Sr3CrAlO6 (R-3c)

The starting structure is that of Sr3InRhO6 (R-3c), with Rh replaced by Cr, and In replaced by Al.

VASP relaxed the atoms and the lattice in PBE+U, with PBE PAW potentials (O, Al, Cr_pv, Sr_sv), a 520 eV cutoff, Gaussian smearing of 0.05 eV, U = 3.7 eV on Cr d and 4×4×4 k-points along the computed cell's own vectors. r2SCAN was run once at that geometry, with no U, from the same starting spins. Its potential for Cr has the 3p shell in the core. The spins are collinear and spin–orbit coupling is left out, so no moment has an orbital part. An atom's moment is the part within a sphere round it, so the atoms' moments needn't add up to the cell's. In a test, such moments on V to Ni lay typically 0.2 to 0.4 μB from measured ordered moments. In a test, a search of spin orders like the one below ended with antiparallel spins for three in four known antiferromagnets, and with parallel ones for seven in eight ferromagnets.

Computing times, on virtual CPUs of a shared Intel Xeon server
Method | k-points | Work | Runs | Total CPU time
PBE+U (VASP) | 4×4×4 | 1 cell of 22 atoms, relaxed | 3 | 38 min
r2SCAN (VASP) | 4×4×4 | 1 cell of 22 atoms, fixed geometry | 1 | 29 min
A total includes any relaxation, mostly from another method's geometry, and further runs for band edges, spin states, other properties or references, whose cells and meshes can differ.

The PBE+U formation energy is against the pure elements, each relaxed by the same method but with no U on Cr. It includes the fitted corrections of Wang et al. (2021) that the Materials Project uses: −0.687 eV for each O and −1.999 eV for each Cr. In a test on known compounds, such values lay typically 0.05 eV per atom from measured enthalpies, and over 0.18 in one case of ten. It doesn't show whether the crystal is stable against other compounds.

The crystal is trigonal (R-3c). Its 22-atom cell in POSCAR format:
Sr3CrAlO6
1.0
4.8534 2.8021 3.5745
-4.8534 2.8021 3.5745
0 -5.6042 3.5745
O Al Cr Sr
12 2 2 6
Direct
0.0204 0.8975 0.7108
0.1025 0.2892 0.9796
0.6025 0.4796 0.7892
0.4796 0.7892 0.6025
0.7892 0.6025 0.4796
0.8975 0.7108 0.0204
0.5204 0.2108 0.3975
0.9796 0.1025 0.2892
0.3975 0.5204 0.2108
0.2108 0.3975 0.5204
0.7108 0.0204 0.8975
0.2892 0.9796 0.1025
0.25 0.25 0.25
0.75 0.75 0.75
0.5 0.5 0.5
0 0 0
0.25 0.6173 0.8827
0.6173 0.8827 0.25
0.1173 0.75 0.3827
0.3827 0.1173 0.75
0.75 0.3827 0.1173
0.8827 0.25 0.6173

Spin moments in μB, in the same order of atoms:
PBE+U: 0.02 0.02 −0.02 −0.02 −0.02 0.02 −0.02 0.02 −0.02 −0.02 0.02 0.02 0.00 0.00 2.89 −2.89 0.00 0.00 0.00 0.00 0.00 0.00
r2SCAN: 0.00 0.00 0.00 0.00 0.00 0.00 0.00 0.00 0.00 0.00 0.00 0.00 0.00 0.00 2.82 −2.82 0.00 0.00 0.00 0.00 0.00 0.00

Net spin moment of the 22-atom cell: PBE+U gives 0.00 μB, r2SCAN gives 0.00 μB
Formation energy: PBE+U gives −2.998 eV/atom
Volume: PBE+U gives 13.26 Å³ per atom

In PBE+U the state given has antiparallel spins that cancel, and a gap at the computed k-points. Its spins started with sizes of 4 μB on Cr. The crystal was first relaxed from a start with parallel spins, and one other pattern of signs was then tried at that geometry. That lay 7 meV per atom of Cr below the first state, so it was relaxed in its turn and is the one given. The first had parallel spins, with a net moment of 6.00 μB for this cell. So small a difference leaves the true order open. The relaxation kept the symmetry of the atoms and their starting spins. Any distortions of under 0.02 Å were then averaged out.